Relaxed structures: ZrTi7N4

A uniaxial stress strained ZrTi7N4 along [100]. Positive strain is tensile. Indices refer to the conventional cell of the ordered crystal (Amm2). On the tetragonal axes of the simpler crystal in which Ti and Zr aren't told apart, [100] is of the type <001>. The atoms and the rest of the lattice relaxed, so that the only stress is the imposed one.

ZrTi7N4 (Amm2), relaxed in r2SCAN (VASP):
{"group": "Amm2", "cell": {"a": 6.129, "b": 7.002, "c": 7.169}, "sites": [["N", "2a", 0, 0, 0.4872], ["N", "2b", 0.5, 0, 0.5017], ["N", "4c", 0.2573, 0, 0.0079], ["Ti", "2a", 0, 0, 0.2017], ["Ti", "2b", 0.5, 0, 0.2054], ["Ti", "2b", 0.5, 0, 0.7983], ["Ti", "8f", 0.2536, 0.2019, 0.4993], ["Zr", "2a", 0, 0, 0.7928]]}

ZrTi7N4 (Amm2), relaxed in PBEsol (VASP):
{"group": "Amm2", "cell": {"a": 6.082, "b": 6.944, "c": 7.114}, "sites": [["N", "2a", 0, 0, 0.4868], ["N", "2b", 0.5, 0, 0.5025], ["N", "4c", 0.2573, 0, 0.0078], ["Ti", "2a", 0, 0, 0.2013], ["Ti", "2b", 0.5, 0, 0.2062], ["Ti", "2b", 0.5, 0, 0.799], ["Ti", "8f", 0.2536, 0.2019, 0.499], ["Zr", "2a", 0, 0, 0.7926]]}

ZrTi7N4 (Amm2), +0.8% uniaxial strain along [100], relaxed in r2SCAN (VASP):
{"group": "Amm2", "cell": {"a": 6.178, "b": 6.99, "c": 7.156}, "sites": [["N", "2a", 0, 0, 0.4872], ["N", "2b", 0.5, 0, 0.5016], ["N", "4c", 0.2574, 0, 0.0078], ["Ti", "2a", 0, 0, 0.2019], ["Ti", "2b", 0.5, 0, 0.2054], ["Ti", "2b", 0.5, 0, 0.798], ["Ti", "8f", 0.2538, 0.202, 0.4994], ["Zr", "2a", 0, 0, 0.7928]]}

ZrTi7N4 (Amm2), +0.8% uniaxial strain along [100], relaxed in PBEsol (VASP):
{"group": "Amm2", "cell": {"a": 6.131, "b": 6.931, "c": 7.102}, "sites": [["N", "2a", 0, 0, 0.4869], ["N", "2b", 0.5, 0, 0.5024], ["N", "4c", 0.2575, 0, 0.0077], ["Ti", "2a", 0, 0, 0.2014], ["Ti", "2b", 0.5, 0, 0.2061], ["Ti", "2b", 0.5, 0, 0.7988], ["Ti", "8f", 0.2537, 0.2019, 0.4991], ["Zr", "2a", 0, 0, 0.7927]]}

ZrTi7N4 (Amm2), +1.6% uniaxial strain along [100], relaxed in r2SCAN (VASP):
{"group": "Amm2", "cell": {"a": 6.227, "b": 6.978, "c": 7.144}, "sites": [["N", "2a", 0, 0, 0.4873], ["N", "2b", 0.5, 0, 0.5015], ["N", "4c", 0.2575, 0, 0.0077], ["Ti", "2a", 0, 0, 0.2022], ["Ti", "2b", 0.5, 0, 0.2055], ["Ti", "2b", 0.5, 0, 0.7977], ["Ti", "8f", 0.254, 0.2021, 0.4994], ["Zr", "2a", 0, 0, 0.7929]]}

ZrTi7N4 (Amm2), +1.6% uniaxial strain along [100], relaxed in PBEsol (VASP):
{"group": "Amm2", "cell": {"a": 6.179, "b": 6.92, "c": 7.089}, "sites": [["N", "2a", 0, 0, 0.4869], ["N", "2b", 0.5, 0, 0.5023], ["N", "4c", 0.2576, 0, 0.0076], ["Ti", "2a", 0, 0, 0.2016], ["Ti", "2b", 0.5, 0, 0.206], ["Ti", "2b", 0.5, 0, 0.7986], ["Ti", "8f", 0.2539, 0.2019, 0.4991], ["Zr", "2a", 0, 0, 0.7928]]}

ZrTi7N4 (Amm2), +2.4% uniaxial strain along [100], relaxed in r2SCAN (VASP):
{"group": "Amm2", "cell": {"a": 6.276, "b": 6.966, "c": 7.132}, "sites": [["N", "2a", 0, 0, 0.4873], ["N", "2b", 0.5, 0, 0.5014], ["N", "4c", 0.2576, 0, 0.0076], ["Ti", "2a", 0, 0, 0.2024], ["Ti", "2b", 0.5, 0, 0.2055], ["Ti", "2b", 0.5, 0, 0.7974], ["Ti", "8f", 0.2542, 0.2022, 0.4995], ["Zr", "2a", 0, 0, 0.7929]]}

ZrTi7N4 (Amm2), +2.4% uniaxial strain along [100], relaxed in PBEsol (VASP):
{"group": "Amm2", "cell": {"a": 6.228, "b": 6.907, "c": 7.076}, "sites": [["N", "2a", 0, 0, 0.4869], ["N", "2b", 0.5, 0, 0.5022], ["N", "4c", 0.2577, 0, 0.0075], ["Ti", "2a", 0, 0, 0.2018], ["Ti", "2b", 0.5, 0, 0.206], ["Ti", "2b", 0.5, 0, 0.7984], ["Ti", "8f", 0.2541, 0.202, 0.4992], ["Zr", "2a", 0, 0, 0.7929]]}

ZrTi7N4 (Amm2), +2.4% uniaxial strain along [100], other dimensions held, relaxed in r2SCAN (VASP):
{"group": "Amm2", "cell": {"a": 6.276, "b": 7.003, "c": 7.169}, "sites": [["N", "2a", 0, 0, 0.4875], ["N", "2b", 0.5, 0, 0.5013], ["N", "4c", 0.2575, 0, 0.0076], ["Ti", "2a", 0, 0, 0.2024], ["Ti", "2b", 0.5, 0, 0.205], ["Ti", "2b", 0.5, 0, 0.7977], ["Ti", "8f", 0.2542, 0.2019, 0.4995], ["Zr", "2a", 0, 0, 0.793]]}

ZrTi7N4 (Amm2), +2.4% uniaxial strain along [100], other dimensions held, relaxed in PBEsol (VASP):
{"group": "Amm2", "cell": {"a": 6.228, "b": 6.944, "c": 7.114}, "sites": [["N", "2a", 0, 0, 0.4871], ["N", "2b", 0.5, 0, 0.5021], ["N", "4c", 0.2575, 0, 0.0075], ["Ti", "2a", 0, 0, 0.2018], ["Ti", "2b", 0.5, 0, 0.2056], ["Ti", "2b", 0.5, 0, 0.7986], ["Ti", "8f", 0.2541, 0.2018, 0.4992], ["Zr", "2a", 0, 0, 0.7931]]}
